Relaxed structures: Nb3Te2

Biaxial strain was applied to Nb3Te2 in the (001) plane. Positive strain is tensile. The atoms and the rest of the lattice relaxed, so that the only stress is the imposed one.

Nb3Te2 (I4/mmm), relaxed in rVV10 (our DFT code):
{"group": "I4/mmm", "cell": {"a": 3.536, "c": 18.678}, "sites": [["Nb", "2a", 0, 0, 0], ["Nb", "4e", 0, 0, 0.4186], ["Te", "4e", 0, 0, 0.1631]]}

Nb3Te2 (I4/mmm), relaxed in HSE06+D3(BJ) (our DFT code):
{"group": "I4/mmm", "cell": {"a": 3.441, "c": 17.225}, "sites": [["Nb", "2a", 0, 0, 0], ["Nb", "4e", 0, 0, 0.413], ["Te", "4e", 0, 0, 0.1699]]}

Nb3Te2 (I4/mmm), relaxed in rev-vdW-DF2 (CP2K):
{"group": "I4/mmm", "cell": {"a": 3.509, "c": 18.627}, "sites": [["Nb", "2a", 0, 0, 0], ["Nb", "4e", 0, 0, 0.42], ["Te", "4e", 0, 0, 0.1631]]}

Nb3Te2 (I4/mmm), -2% biaxial strain in the (001) plane, relaxed in r2SCAN+D3(BJ) (our DFT code):
{"group": "I4/mmm", "cell": {"a": 3.422, "c": 18.509}, "sites": [["Nb", "2a", 0, 0, 0], ["Nb", "4e", 0, 0, 0.4181], ["Te", "4e", 0, 0, 0.1638]]}

Nb3Te2 (I4/mmm), -2% biaxial strain in the (001) plane, relaxed in rVV10 (our DFT code):
{"group": "I4/mmm", "cell": {"a": 3.465, "c": 18.941}, "sites": [["Nb", "2a", 0, 0, 0], ["Nb", "4e", 0, 0, 0.4192], ["Te", "4e", 0, 0, 0.1635]]}

Nb3Te2 (I4/mmm), -2% biaxial strain in the (001) plane, relaxed in HSE06+D3(BJ) (our DFT code):
{"group": "I4/mmm", "cell": {"a": 3.372, "c": 17.546}, "sites": [["Nb", "2a", 0, 0, 0], ["Nb", "4e", 0, 0, 0.4147], ["Te", "4e", 0, 0, 0.1699]]}

Nb3Te2 (I4/mmm), -1% biaxial strain in the (001) plane, relaxed in r2SCAN+D3(BJ) (our DFT code):
{"group": "I4/mmm", "cell": {"a": 3.457, "c": 18.389}, "sites": [["Nb", "2a", 0, 0, 0], ["Nb", "4e", 0, 0, 0.4177], ["Te", "4e", 0, 0, 0.1635]]}

Nb3Te2 (I4/mmm), -1% biaxial strain in the (001) plane, relaxed in rVV10 (our DFT code):
{"group": "I4/mmm", "cell": {"a": 3.501, "c": 18.809}, "sites": [["Nb", "2a", 0, 0, 0], ["Nb", "4e", 0, 0, 0.4189], ["Te", "4e", 0, 0, 0.1632]]}

Nb3Te2 (I4/mmm), -1% biaxial strain in the (001) plane, relaxed in HSE06+D3(BJ) (our DFT code):
{"group": "I4/mmm", "cell": {"a": 3.407, "c": 17.341}, "sites": [["Nb", "2a", 0, 0, 0], ["Nb", "4e", 0, 0, 0.4136], ["Te", "4e", 0, 0, 0.17]]}

Nb3Te2 (I4/mmm), +1% biaxial strain in the (001) plane, relaxed in r2SCAN+D3(BJ) (our DFT code):
{"group": "I4/mmm", "cell": {"a": 3.527, "c": 18.146}, "sites": [["Nb", "2a", 0, 0, 0], ["Nb", "4e", 0, 0, 0.4166], ["Te", "4e", 0, 0, 0.1632]]}

Nb3Te2 (I4/mmm), +1% biaxial strain in the (001) plane, relaxed in rVV10 (our DFT code):
{"group": "I4/mmm", "cell": {"a": 3.572, "c": 18.552}, "sites": [["Nb", "2a", 0, 0, 0], ["Nb", "4e", 0, 0, 0.4183], ["Te", "4e", 0, 0, 0.1629]]}

Nb3Te2 (I4/mmm), +1% biaxial strain in the (001) plane, relaxed in HSE06+D3(BJ) (our DFT code):
{"group": "I4/mmm", "cell": {"a": 3.475, "c": 17.129}, "sites": [["Nb", "2a", 0, 0, 0], ["Nb", "4e", 0, 0, 0.4125], ["Te", "4e", 0, 0, 0.1698]]}

Nb3Te2 (I4/mmm), +2% biaxial strain in the (001) plane, relaxed in r2SCAN+D3(BJ) (our DFT code):
{"group": "I4/mmm", "cell": {"a": 3.562, "c": 18.054}, "sites": [["Nb", "2a", 0, 0, 0], ["Nb", "4e", 0, 0, 0.4162], ["Te", "4e", 0, 0, 0.163]]}

Nb3Te2 (I4/mmm), +2% biaxial strain in the (001) plane, relaxed in rVV10 (our DFT code):
{"group": "I4/mmm", "cell": {"a": 3.607, "c": 18.423}, "sites": [["Nb", "2a", 0, 0, 0], ["Nb", "4e", 0, 0, 0.4179], ["Te", "4e", 0, 0, 0.1629]]}

Nb3Te2 (I4/mmm), +2% biaxial strain in the (001) plane, relaxed in HSE06+D3(BJ) (our DFT code):
{"group": "I4/mmm", "cell": {"a": 3.51, "c": 17.045}, "sites": [["Nb", "2a", 0, 0, 0], ["Nb", "4e", 0, 0, 0.4121], ["Te", "4e", 0, 0, 0.1698]]}

Nb3Te2 (I4/mmm), +2% biaxial strain in the (001) plane, relaxed in rev-vdW-DF2 (CP2K):
{"group": "I4/mmm", "cell": {"a": 3.58, "c": 18.394}, "sites": [["Nb", "2a", 0, 0, 0], ["Nb", "4e", 0, 0, 0.4196], ["Te", "4e", 0, 0, 0.1629]]}

Nb3Te2 (I4/mmm), +2% biaxial strain in the (001) plane, other dimensions held, relaxed in r2SCAN+D3(BJ) (our DFT code):
{"group": "I4/mmm", "cell": {"a": 3.562, "c": 18.262}, "sites": [["Nb", "2a", 0, 0, 0], ["Nb", "4e", 0, 0, 0.4171], ["Te", "4e", 0, 0, 0.1615]]}

Nb3Te2 (I4/mmm), +2% biaxial strain in the (001) plane, other dimensions held, relaxed in rVV10 (our DFT code):
{"group": "I4/mmm", "cell": {"a": 3.607, "c": 18.678}, "sites": [["Nb", "2a", 0, 0, 0], ["Nb", "4e", 0, 0, 0.419], ["Te", "4e", 0, 0, 0.1611]]}

Nb3Te2 (I4/mmm), +2% biaxial strain in the (001) plane, other dimensions held, relaxed in HSE06+D3(BJ) (our DFT code):
{"group": "I4/mmm", "cell": {"a": 3.51, "c": 17.225}, "sites": [["Nb", "2a", 0, 0, 0], ["Nb", "4e", 0, 0, 0.4129], ["Te", "4e", 0, 0, 0.1685]]}
